Relaxed structures from a DFT study of Pd on Si's site in SiO2 (P3221)

They can include metastable forms and reference structures, such as a clean host or a free molecule. Learned potentials proposed many of the starting structures, and made any amorphous part.

A periodic cell (48 O, 1 Pd and 23 Si atoms, charge -4), relaxed in DD-RSH-CAM:
72
Lattice="-4.9196 -8.521 0 -9.8392 0 0 0 0 -10.8317" pbc="T T T"
Si -13.358 -6.289 -10.76
Si -10.897 -2.085 -10.795
Si -6.184 -2.032 -10.751
Si -8.227 -6.334 -10.673
O -11.86 -5.969 -10.33
O -4.747 -1.701 -10.145
O -6.856 -6.099 -9.963
O -9.599 -1.74 -9.987
O -2.291 -2.384 -9.833
O -9.412 -6.687 -9.688
O -7.227 -2.518 -9.676
O -4.473 -6.603 -9.559
Si -10.953 -6.735 -9.182
Si -3.672 -2.152 -9.068
O -11.487 -8.138 -8.946
Si -8.609 -2.35 -8.841
O -9.227 -3.849 -8.596
Si -5.732 -6.503 -8.537
O -6.635 -7.868 -8.358
O -4.112 -3.501 -8.38
O -10.943 -5.652 -7.946
O -6.095 -5.029 -7.904
O -3.503 -1.073 -7.923
O -8.605 -1.617 -7.509
Si -10.031 -4.488 -7.383
Si -5.057 -4.056 -7.195
Si -2.505 -0.062 -7.207
O -4.837 -6.872 -7.116
Pd -13.067 -8.084 -6.727
O -10.927 -3.408 -6.59
O -5.867 -2.858 -6.546
O -8.268 -7.548 -6.348
O -9.025 -5.067 -6.277
O -1.615 -0.892 -6.182
O -4.099 -4.708 -6.104
O -6.521 -0.344 -5.777
Si -3.801 -6.287 -5.708
Si -11.009 -2.25 -5.501
Si -8.636 -6.332 -5.41
Si -6.1 -1.761 -5.393
O -9.656 -2.051 -4.706
O -12.315 -5.874 -4.621
O -4.673 -1.717 -4.618
O -4.856 -6.583 -4.471
O -7.373 -5.926 -4.528
O -9.807 -6.733 -4.43
O -2.258 -2.607 -4.372
O -7.102 -2.467 -4.308
Si -11.179 -6.393 -3.68
Si -6.146 -6.4 -3.629
Si -8.511 -2.242 -3.633
Si -3.606 -2.248 -3.604
O -6.525 -7.792 -2.94
O -11.568 -7.688 -2.822
O -8.86 -3.528 -2.76
O -4.13 -3.52 -2.81
O -8.5 -0.974 -2.654
O -10.745 -5.292 -2.569
O -5.955 -5.325 -2.463
O -3.346 -1.105 -2.511
Si -12.489 -8.499 -1.822
Si -2.402 -0.039 -1.799
Si -9.763 -4.359 -1.737
Si -5.023 -4.271 -1.724
O -13.4 -7.498 -0.993
O -5.946 -3.246 -0.951
O -8.153 -7.554 -0.922
O -10.678 -3.342 -0.917
O -1.38 -0.829 -0.882
O -8.76 -5.11 -0.768
O -6.659 -0.832 -0.848
O -4.035 -4.994 -0.723

A periodic cell (48 O, 1 Pd and 23 Si atoms, charge -2), relaxed in DD-RSH-CAM:
72
Lattice="-4.9196 -8.521 0 -9.8392 0 0 0 0 -10.8317" pbc="T T T"
Si -13.445 -6.322 -10.76
Si -6.162 -1.963 -10.695
O -9.592 -2.113 -10.438
O -7.092 -5.973 -10.219
O -12.011 -6.13 -10.125
O -4.717 -1.713 -10.077
O -9.495 -6.701 -9.809
O -2.277 -2.506 -9.849
O -4.678 -6.643 -9.637
O -7.216 -2.368 -9.588
Si -10.915 -6.708 -9.073
Si -8.728 -2.089 -9.083
Si -6.114 -6.388 -9.02
Si -3.625 -2.211 -9.04
O -11.184 -8.174 -8.639
O -8.992 -0.716 -8.417
O -6.598 -7.713 -8.294
O -4.07 -3.555 -8.312
O -9.142 -3.429 -8.26
O -10.784 -5.518 -7.971
O -6.071 -5.172 -7.99
O -3.386 -1.078 -7.962
Si -9.983 -4.339 -7.262
Si -5.022 -4.239 -7.213
Pd -7.578 -0.027 -7.184
Si -2.487 -0.018 -7.2
O -11 -3.382 -6.471
O -5.809 -3.08 -6.457
O -8.276 -7.481 -6.406
O -4.149 -5.192 -6.284
O -8.995 -4.996 -6.181
O -1.636 -0.837 -6.132
O -6.139 -0.392 -5.858
O -13.798 -7.888 -5.821
Si -8.52 -6.293 -5.394
Si -10.998 -2.175 -5.426
Si -5.923 -1.856 -5.388
Si -3.745 -6.435 -5.318
O -12.082 -6.096 -4.819
O -9.543 -1.97 -4.838
O -4.504 -1.884 -4.659
O -7.168 -5.932 -4.617
O -9.59 -6.75 -4.316
O -7.034 -2.383 -4.322
O -2.111 -2.57 -4.196
O -4.649 -6.265 -4
Si -11.033 -6.487 -3.702
Si -8.471 -2.188 -3.692
Si -6.123 -6.31 -3.476
Si -3.525 -2.286 -3.513
O -6.49 -7.755 -2.903
O -8.921 -3.492 -2.882
O -11.497 -7.727 -2.821
O -10.851 -5.258 -2.7
O -4.121 -3.532 -2.726
O -8.452 -0.978 -2.645
O -3.388 -1.068 -2.493
O -6.127 -5.235 -2.297
Si -9.964 -4.208 -1.919
Si -12.459 -8.493 -1.814
Si -7.414 -8.47 -1.822
Si -5.064 -4.23 -1.647
O -11.035 -3.176 -1.323
O -8.35 -7.363 -1.184
O -13.407 -7.478 -1.033
O -5.964 -3.181 -0.88
O -9.09 -4.916 -0.787
O -6.631 -0.73 -0.754
O -4.078 -4.981 -0.652
O -1.605 -0.657 -0.709
Si -8.505 -6.217 -0.084
Si -1.224 -2.102 -0.141

A periodic cell (48 O, 1 Pd and 23 Si atoms, charge -1, net moment 3 μB), relaxed in DD-RSH-CAM:
72
Lattice="-4.9196 -8.521 0 -9.8392 0 0 0 0 -10.8317" pbc="T T T"
Si -13.43 -6.27 -10.812
Si -6.15 -2.026 -10.777
O -11.983 -5.981 -10.224
O -9.604 -1.929 -10.227
O -7.062 -5.98 -10.132
O -4.732 -1.758 -10.107
O -9.509 -6.675 -9.751
O -2.273 -2.517 -9.804
O -4.616 -6.641 -9.65
O -7.186 -2.51 -9.67
Si -10.974 -6.588 -9.127
Si -6.03 -6.381 -8.968
Si -8.656 -2.417 -9.029
Si -3.633 -2.193 -9.045
O -11.415 -8.037 -8.735
O -9.155 -3.86 -8.521
O -6.511 -7.725 -8.267
O -4.086 -3.495 -8.26
O -3.41 -1.014 -8.01
O -10.931 -5.578 -7.871
O -5.958 -5.208 -7.886
O -8.787 -1.466 -7.793
Si -9.994 -4.429 -7.286
Si -5.075 -4.092 -7.157
Pd -7.626 -0.005 -7.219
Si -2.483 0 -7.221
O -13.698 -7.052 -6.659
O -10.876 -3.311 -6.559
O -6.011 -2.941 -6.571
O -8.329 -7.506 -6.431
O -9.008 -5.026 -6.181
O -1.592 -0.796 -6.173
O -4.239 -4.663 -5.92
O -6.496 -0.485 -5.702
Si -10.947 -2.139 -5.475
Si -8.553 -6.328 -5.396
Si -3.736 -6.106 -5.418
Si -6.052 -1.935 -5.312
O -12.108 -6.015 -4.772
O -9.53 -1.883 -4.796
O -4.586 -1.85 -4.691
O -7.193 -6.002 -4.637
O -9.651 -6.762 -4.334
O -2.136 -2.541 -4.309
O -4.687 -6.6 -4.224
O -7.059 -2.542 -4.215
Si -11.07 -6.494 -3.666
Si -6.104 -6.425 -3.557
Si -8.508 -2.251 -3.63
Si -3.537 -2.274 -3.594
O -11.548 -7.789 -2.878
O -6.519 -7.811 -2.896
O -9.011 -3.576 -2.914
O -4.073 -3.568 -2.841
O -10.885 -5.34 -2.579
O -8.463 -1.061 -2.563
O -3.403 -1.099 -2.52
O -6.001 -5.302 -2.434
Si -9.956 -4.282 -1.852
Si -12.467 -8.52 -1.806
Si -7.43 -8.52 -1.805
Si -5.032 -4.236 -1.759
O -10.928 -3.216 -1.182
O -13.382 -7.455 -1.052
O -8.324 -7.42 -1.092
O -5.962 -3.176 -1.036
O -9.003 -4.954 -0.767
O -4.094 -4.942 -0.692
O -6.635 -0.732 -0.728
O -1.601 -0.707 -0.712
Si -11.026 -2.095 -0.056
Si -8.462 -6.247 -0.016

A periodic cell (48 O, 1 Pd and 23 Si atoms, charge +1, net moment 3 μB), relaxed in DD-RSH-CAM:
72
Lattice="-4.9196 -8.521 0 -9.8392 0 0 0 0 -10.8317" pbc="T T T"
Si -13.455 -6.309 -10.784
Si -6.089 -1.982 -10.792
O -9.605 -1.975 -10.369
O -7.044 -6.022 -10.245
O -12.019 -6.096 -10.124
O -4.684 -1.723 -10.109
O -9.473 -6.656 -9.785
O -2.236 -2.511 -9.775
O -4.623 -6.747 -9.622
O -7.132 -2.423 -9.646
Si -8.632 -2.301 -9.185
Si -10.881 -6.527 -9.102
Si -6.086 -6.461 -9.045
Si -3.618 -2.218 -9.037
O -11.141 -8.02 -8.508
O -6.577 -7.79 -8.32
O -4.099 -3.561 -8.327
O -9.058 -3.51 -8.269
O -8.84 -0.859 -8.35
O -6.022 -5.272 -7.976
O -10.826 -5.435 -7.934
O -3.462 -1.088 -7.93
Pd -12.495 -8.317 -7.286
Si -5.044 -4.25 -7.255
Si -9.968 -4.302 -7.205
Si -2.543 -0.005 -7.218
O -8.371 -7.452 -6.482
O -10.93 -3.259 -6.49
O -5.924 -3.1 -6.539
O -4.161 -5.022 -6.167
O -13.757 -7.664 -6.115
O -9.01 -4.964 -6.125
O -1.662 -0.754 -6.122
O -6.32 -0.5 -5.824
Si -8.535 -6.299 -5.4
Si -11.008 -2.085 -5.411
Si -3.735 -6.274 -5.281
Si -5.954 -2.094 -5.323
O -12.064 -6.118 -4.81
O -9.564 -1.797 -4.803
O -7.16 -5.99 -4.655
O -4.541 -1.911 -4.688
O -9.617 -6.79 -4.342
O -7.123 -2.376 -4.319
O -2.127 -2.545 -4.216
O -4.681 -6.488 -4.045
Si -11.023 -6.522 -3.656
Si -8.566 -2.193 -3.633
Si -6.164 -6.412 -3.486
Si -3.537 -2.327 -3.515
O -9.032 -3.551 -2.965
O -11.531 -7.831 -2.914
O -6.576 -7.84 -2.924
O -4.12 -3.638 -2.83
O -10.876 -5.356 -2.589
O -8.462 -1.058 -2.528
O -3.478 -1.138 -2.464
O -6.109 -5.308 -2.341
Si -9.978 -4.252 -1.889
Si -12.451 -8.509 -1.802
Si -7.495 -8.52 -1.818
Si -5.071 -4.273 -1.706
O -11 -3.201 -1.253
O -8.411 -7.387 -1.184
O -13.369 -7.435 -1.073
O -5.956 -3.144 -1.029
O -9.029 -4.889 -0.77
O -6.615 -0.68 -0.698
O -1.665 -0.676 -0.699
O -4.139 -4.965 -0.617
Si -8.468 -6.223 -0.102
Si -1.248 -2.092 -0.116

A periodic cell (48 O and 24 Si atoms), relaxed in DD-RSH-CAM:
72
Lattice="-4.9196 -8.521 0 -9.8392 0 0 0 0 -10.8317" pbc="T T T"
O -12.038 -6.053 -10.161
O -7.129 -6.012 -10.151
O -9.572 -1.79 -10.155
O -4.651 -1.794 -10.155
O -9.579 -6.738 -9.733
O -4.673 -6.701 -9.735
O -7.112 -2.503 -9.739
O -2.192 -2.491 -9.739
Si -10.988 -6.476 -9.042
Si -6.08 -6.46 -9.039
Si -8.516 -2.231 -9.045
Si -3.599 -2.235 -9.042
O -11.46 -7.811 -8.322
O -6.565 -7.809 -8.346
O -8.995 -3.565 -8.325
O -4.081 -3.574 -8.333
O -10.87 -5.313 -7.961
O -8.384 -1.073 -7.958
O -5.955 -5.325 -7.929
O -3.47 -1.086 -7.947
Si -12.402 -8.5 -7.241
Si -7.483 -8.504 -7.246
Si -9.943 -4.242 -7.238
Si -5.021 -4.24 -7.233
O -13.339 -7.412 -6.555
O -8.42 -7.42 -6.554
O -10.856 -3.136 -6.553
O -5.932 -3.132 -6.545
O -9.055 -4.944 -6.117
O -4.122 -4.934 -6.114
O -6.585 -0.66 -6.116
O -1.648 -0.658 -6.13
Si -8.566 -6.295 -5.435
Si -3.64 -6.288 -5.434
Si -6.092 -2.007 -5.429
Si -1.177 -2.012 -5.436
O -12.081 -6.043 -4.717
O -7.163 -6.049 -4.727
O -9.626 -1.765 -4.706
O -4.707 -1.73 -4.699
O -7.162 -2.494 -4.355
O -2.253 -2.482 -4.361
O -9.621 -6.767 -4.338
O -4.702 -6.757 -4.345
Si -11.017 -6.499 -3.624
Si -6.102 -6.509 -3.632
Si -8.553 -2.239 -3.629
Si -3.64 -2.23 -3.627
O -4.136 -3.591 -2.97
O -6.582 -7.859 -2.939
O -11.492 -7.836 -2.905
O -9.023 -3.591 -2.937
O -10.873 -5.35 -2.529
O -5.959 -5.377 -2.518
O -8.395 -1.113 -2.516
O -3.472 -1.131 -2.485
Si -9.947 -4.265 -1.828
Si -5.019 -4.286 -1.841
Si -7.478 -0.026 -1.807
Si -2.559 -0.015 -1.809
O -13.333 -7.484 -1.085
O -8.395 -7.437 -1.115
O -10.859 -3.162 -1.136
O -5.926 -3.202 -1.111
O -4.06 -4.974 -0.771
O -9.037 -4.954 -0.719
O -6.542 -0.717 -0.72
O -1.629 -0.68 -0.7
Si -13.448 -6.302 -0.02
Si -8.534 -6.288 -0.016
Si -6.058 -2.055 -0.016
Si -10.985 -2.033 -0.017

A periodic cell (48 O, 1 Pd and 23 Si atoms, charge +2), relaxed in HSE06:
72
Lattice="-4.9196 -8.521 0 -9.8392 0 0 0 0 -10.8317" pbc="T T T"
Si -6.056 -1.965 -10.829
O -12.005 -5.979 -10.217
O -7.024 -6.025 -10.247
O -9.532 -1.82 -10.248
O -4.603 -1.723 -10.195
O -9.482 -6.679 -9.697
O -2.148 -2.498 -9.665
O -4.58 -6.766 -9.615
O -7.036 -2.413 -9.588
Si -10.927 -6.376 -9.127
Si -8.544 -2.312 -9.1
Si -6.072 -6.525 -9.041
Si -3.607 -2.24 -9.034
O -11.378 -7.959 -8.628
O -6.599 -7.891 -8.38
O -4.142 -3.625 -8.406
O -9.04 -3.609 -8.321
O -8.737 -0.978 -8.022
O -10.92 -5.416 -7.854
O -6.042 -5.377 -7.9
O -3.558 -1.131 -7.866
Si -5.079 -4.263 -7.277
Pd -12.331 -8.511 -7.213
Si -9.997 -4.256 -7.173
Si -2.61 0.001 -7.22
O -8.481 -7.386 -6.583
O -10.954 -3.133 -6.556
O -5.997 -3.105 -6.587
O -13.67 -7.552 -6.404
O -4.13 -4.92 -6.128
O -1.691 -0.63 -6.052
O -9.067 -4.894 -6.036
O -6.418 -0.557 -5.836
Si -8.531 -6.281 -5.412
Si -1.153 -1.998 -5.403
Si -3.635 -6.209 -5.337
Si -5.999 -2.141 -5.317
O -11.963 -6.112 -4.857
O -7.073 -6.026 -4.779
O -9.504 -1.752 -4.822
O -4.556 -1.845 -4.739
O -9.528 -6.8 -4.253
O -4.619 -6.698 -4.185
O -7.087 -2.527 -4.233
O -2.102 -2.515 -4.202
Si -10.979 -6.553 -3.616
Si -6.121 -6.503 -3.575
Si -8.564 -2.256 -3.61
Si -3.549 -2.302 -3.54
O -11.542 -7.913 -2.977
O -6.591 -7.907 -2.967
O -9.093 -3.638 -3.003
O -4.128 -3.672 -2.929
O -10.948 -5.406 -2.489
O -8.481 -1.141 -2.454
O -6.052 -5.377 -2.43
O -3.533 -1.162 -2.415
Si -12.473 -8.519 -1.804
Si -10.013 -4.264 -1.841
Si -5.099 -4.255 -1.772
Si -2.6 -0.004 -1.802
O -13.401 -7.374 -1.155
O -8.466 -7.377 -1.19
O -10.96 -3.14 -1.18
O -6.028 -3.105 -1.131
O -9.048 -4.861 -0.685
O -4.187 -4.881 -0.605
O -6.623 -0.603 -0.631
O -1.665 -0.612 -0.638
Si -8.475 -6.231 -0.07
Si -3.645 -6.26 0.001
Si -1.191 -2.017 -0.032

A periodic cell (48 O, 1 Pd and 23 Si atoms, charge +1, net moment 3 μB), relaxed in HSE06:
72
Lattice="-4.9196 -8.521 0 -9.8392 0 0 0 0 -10.8317" pbc="T T T"
Si -13.46 -6.276 -10.802
Si -6.075 -1.96 -10.804
O -9.542 -1.944 -10.408
O -7.02 -6.002 -10.264
O -11.979 -6.102 -10.174
O -4.621 -1.723 -10.17
O -9.436 -6.696 -9.701
O -2.166 -2.532 -9.708
O -4.59 -6.718 -9.59
O -7.077 -2.427 -9.605
Si -8.606 -2.264 -9.163
Si -10.89 -6.529 -9.084
Si -6.085 -6.48 -9.035
Si -3.604 -2.251 -9.034
O -11.195 -8.085 -8.529
O -6.581 -7.856 -8.368
O -4.13 -3.625 -8.375
O -9.083 -3.526 -8.305
O -8.771 -0.821 -8.317
O -10.88 -5.467 -7.875
O -6.085 -5.319 -7.907
O -3.509 -1.132 -7.883
Si -10.003 -4.277 -7.198
Si -5.093 -4.243 -7.247
Pd -7.514 -0.009 -7.216
Si -2.578 -0.001 -7.219
O -8.424 -7.387 -6.561
O -5.97 -3.051 -6.57
O -10.996 -3.199 -6.541
O -13.694 -7.7 -6.129
O -4.177 -4.995 -6.137
O -9.043 -4.894 -6.066
O -1.671 -0.671 -6.065
O -6.264 -0.432 -5.914
Si -8.52 -6.27 -5.408
Si -11.003 -2.047 -5.406
Si -5.968 -1.992 -5.357
Si -3.688 -6.259 -5.284
O -11.995 -6.096 -4.851
O -9.51 -1.804 -4.847
O -7.083 -5.993 -4.731
O -4.511 -1.839 -4.747
O -9.54 -6.796 -4.275
O -7.057 -2.406 -4.263
O -2.096 -2.537 -4.181
O -4.617 -6.573 -4.031
Si -10.995 -6.554 -3.646
Si -8.538 -2.237 -3.635
Si -6.138 -6.455 -3.509
Si -3.554 -2.316 -3.538
O -11.55 -7.9 -2.967
O -6.599 -7.889 -2.957
O -9.044 -3.622 -2.999
O -4.143 -3.675 -2.91
O -10.929 -5.405 -2.527
O -8.507 -1.115 -2.479
O -3.541 -1.161 -2.422
O -6.118 -5.351 -2.338
Si -10.01 -4.26 -1.875
Si -12.487 -8.515 -1.805
Si -2.614 -0.002 -1.808
Si -5.092 -4.259 -1.736
O -11.035 -3.17 -1.269
O -8.466 -7.364 -1.2
O -13.424 -7.392 -1.131
O -6.006 -3.101 -1.1
O -9.07 -4.857 -0.7
O -4.138 -4.89 -0.599
O -6.632 -0.61 -0.642
O -1.69 -0.635 -0.649
Si -8.478 -6.217 -0.076
Si -1.223 -2.067 -0.097

A periodic cell (48 O, 1 Pd and 23 Si atoms, charge -3, net moment 1 μB), relaxed in HSE06:
72
Lattice="-4.9196 -8.521 0 -9.8392 0 0 0 0 -10.8317" pbc="T T T"
Si -13.355 -6.238 -10.772
Si -8.414 -6.22 -10.779
Si -6.079 -1.982 -10.71
O -9.432 -2.515 -10.555
O -11.868 -6.019 -10.234
O -6.996 -5.77 -10.153
O -4.587 -1.779 -10.137
O -2.158 -2.688 -9.812
O -9.399 -6.571 -9.595
O -4.568 -6.424 -9.588
O -7.101 -2.419 -9.566
Si -8.674 -2.313 -9.105
Si -10.933 -6.659 -9.011
Si -3.509 -2.258 -9.043
Si -6.001 -6.212 -8.916
O -11.311 -8.099 -8.628
O -9.306 -1.032 -8.488
O -6.559 -7.601 -8.359
O -8.967 -3.7 -8.276
O -4.023 -3.527 -8.215
O -3.24 -1.063 -8.025
O -10.925 -5.462 -7.869
O -6.064 -5.033 -7.814
Si -7.335 -8.45 -7.26
Si -9.978 -4.352 -7.217
Si -5.081 -3.981 -7.066
Pd -7.893 -0.439 -7.084
O -4.202 -6.94 -6.783
O -5.937 -2.72 -6.561
O -8.361 -7.456 -6.527
O -10.906 -3.207 -6.532
O -1.55 -0.638 -6.101
O -9.086 -4.988 -6.017
O -4.291 -4.559 -5.784
Si -3.826 -6.133 -5.528
O -6.488 -0.186 -5.538
Si -8.572 -6.366 -5.379
Si -10.936 -2.029 -5.44
Si -6.058 -1.669 -5.308
O -12.121 -6.068 -4.961
O -9.499 -1.794 -4.763
O -4.548 -1.655 -4.674
O -7.181 -6.073 -4.616
O -9.624 -6.936 -4.313
O -2.117 -2.458 -4.255
O -4.622 -6.61 -4.153
O -7.007 -2.45 -4.188
Si -11.148 -6.67 -3.845
Si -8.487 -2.272 -3.604
Si -3.558 -2.215 -3.575
Si -6.068 -6.464 -3.521
O -9.026 -3.678 -3.03
O -11.688 -7.877 -2.93
O -4.144 -3.551 -2.906
O -6.47 -7.863 -2.826
O -10.955 -5.472 -2.748
O -6.036 -5.319 -2.382
O -8.52 -1.19 -2.396
O -3.413 -1.124 -2.386
Si -10.026 -4.423 -1.999
Si -5.028 -4.232 -1.749
Si -2.423 -0.071 -1.69
Si -7.589 -0.041 -1.745
O -11.093 -3.375 -1.379
O -13.437 -7.498 -0.966
O -5.957 -3.174 -0.982
O -8.205 -7.529 -0.877
O -9.057 -5.101 -0.908
O -3.973 -4.917 -0.754
O -1.438 -0.845 -0.686
O -6.538 -0.682 -0.709
Si -10.948 -2.333 -0.155

A periodic cell (48 O, 1 Pd and 23 Si atoms, charge +1, net moment 1 μB), relaxed in DD-RSH-CAM:
72
Lattice="-4.9196 -8.521 0 -9.8392 0 0 0 0 -10.8317" pbc="T T T"
Si -13.46 -6.296 -10.803
Si -6.087 -1.997 -10.812
O -9.604 -1.929 -10.345
O -12.022 -6.043 -10.152
O -7.065 -6.008 -10.2
O -4.684 -1.748 -10.12
O -9.498 -6.666 -9.756
O -2.227 -2.51 -9.756
O -7.133 -2.463 -9.673
O -4.624 -6.716 -9.63
Si -8.626 -2.336 -9.193
Si -10.926 -6.524 -9.11
Si -6.076 -6.44 -9.023
Si -3.617 -2.216 -9.035
O -11.303 -8.053 -8.654
O -6.549 -7.778 -8.301
O -9.081 -3.556 -8.307
O -4.097 -3.549 -8.31
O -8.786 -0.914 -8.288
O -3.458 -1.066 -7.95
O -10.857 -5.479 -7.899
O -6.009 -5.261 -7.942
Si -7.457 -8.519 -7.22
Si -9.985 -4.321 -7.212
Si -5.065 -4.198 -7.232
Pd -7.396 -0.006 -7.219
O -8.382 -7.451 -6.496
O -10.924 -3.25 -6.509
O -5.933 -3.038 -6.542
O -13.701 -7.612 -6.157
O -9.023 -4.969 -6.129
O -4.166 -4.971 -6.14
O -1.637 -0.74 -6.133
O -6.373 -0.464 -5.786
Si -8.54 -6.304 -5.409
Si -10.995 -2.079 -5.419
Si -3.708 -6.189 -5.252
Si -6.002 -1.993 -5.33
O -12.055 -6.059 -4.771
O -9.545 -1.804 -4.809
O -7.148 -6.012 -4.689
O -4.575 -1.855 -4.682
O -9.605 -6.773 -4.323
O -7.101 -2.474 -4.291
O -2.143 -2.521 -4.244
O -4.687 -6.596 -4.101
Si -11.008 -6.523 -3.631
Si -8.538 -2.224 -3.639
Si -6.165 -6.433 -3.514
Si -3.557 -2.295 -3.545
O -9.058 -3.558 -2.955
O -11.534 -7.833 -2.911
O -6.592 -7.832 -2.909
O -4.097 -3.631 -2.865
O -10.876 -5.373 -2.548
O -8.449 -1.075 -2.539
O -3.486 -1.13 -2.466
O -6.071 -5.302 -2.406
Si -9.976 -4.261 -1.863
Si -12.453 -8.52 -1.805
Si -2.588 -0.001 -1.804
Si -5.058 -4.26 -1.75
O -10.989 -3.216 -1.209
O -13.368 -7.443 -1.071
O -8.412 -7.397 -1.142
O -5.954 -3.143 -1.069
O -4.146 -4.963 -0.653
O -9.021 -4.895 -0.747
O -6.616 -0.687 -0.697
O -1.67 -0.686 -0.7
Si -8.481 -6.231 -0.065
Si -1.244 -2.087 -0.099

A periodic cell (48 O, 1 Pd and 23 Si atoms, charge -3, net moment 1 μB), relaxed in DD-RSH-CAM:
72
Lattice="-4.9196 -8.521 0 -9.8392 0 0 0 0 -10.8317" pbc="T T T"
Si -13.36 -6.266 -10.771
Si -8.401 -6.234 -10.79
Si -6.101 -2.008 -10.715
O -9.543 -2.626 -10.511
O -11.917 -5.991 -10.196
O -7.03 -5.773 -10.106
O -4.686 -1.762 -10.04
O -2.283 -2.685 -9.906
O -9.446 -6.527 -9.671
O -7.192 -2.414 -9.657
O -4.606 -6.411 -9.635
Si -8.728 -2.333 -9.142
Si -10.935 -6.604 -9.029
Si -3.536 -2.203 -9.043
Si -5.99 -6.164 -8.913
O -11.29 -8.02 -8.611
O -9.307 -1.036 -8.559
O -6.514 -7.504 -8.272
O -8.947 -3.655 -8.232
O -3.981 -3.407 -8.117
O -3.152 -0.972 -8.142
O -10.873 -5.416 -7.909
O -5.98 -4.955 -7.872
Si -7.265 -8.451 -7.271
Si -9.922 -4.367 -7.208
Pd -7.907 -0.385 -7.133
Si -5.057 -3.935 -7.049
O -4.195 -6.89 -6.774
O -5.943 -2.724 -6.518
O -8.284 -7.553 -6.449
O -10.816 -3.284 -6.436
O -1.5 -0.735 -6.191
O -9.022 -5.086 -6.095
O -4.299 -4.548 -5.784
Si -3.857 -6.108 -5.518
O -6.576 -0.272 -5.483
Si -8.583 -6.432 -5.382
Si -10.924 -2.06 -5.433
Si -6.094 -1.713 -5.259
O -12.188 -6.094 -4.912
O -9.54 -1.781 -4.705
O -4.622 -1.698 -4.601
O -7.271 -6.112 -4.531
O -9.711 -6.966 -4.413
O -2.165 -2.419 -4.306
O -4.701 -6.569 -4.197
O -7.066 -2.503 -4.2
Si -11.168 -6.667 -3.852
Si -8.505 -2.251 -3.589
Si -3.558 -2.184 -3.565
Si -6.097 -6.423 -3.504
O -9.052 -3.612 -2.974
O -11.677 -7.822 -2.885
O -10.874 -5.464 -2.816
O -4.084 -3.493 -2.834
O -6.428 -7.788 -2.745
O -6.015 -5.239 -2.436
O -8.472 -1.153 -2.425
O -3.368 -1.051 -2.447
Si -10 -4.443 -2.002
Si -4.986 -4.232 -1.751
Si -2.379 -0.068 -1.686
Si -7.552 -0.044 -1.74
O -11.102 -3.477 -1.357
O -9.009 -5.16 -0.978
O -13.367 -7.55 -0.904
O -5.87 -3.211 -0.923
O -8.125 -7.567 -0.808
O -3.97 -5.013 -0.823
O -1.42 -0.939 -0.766
O -6.507 -0.75 -0.769
Si -11.014 -2.404 -0.181
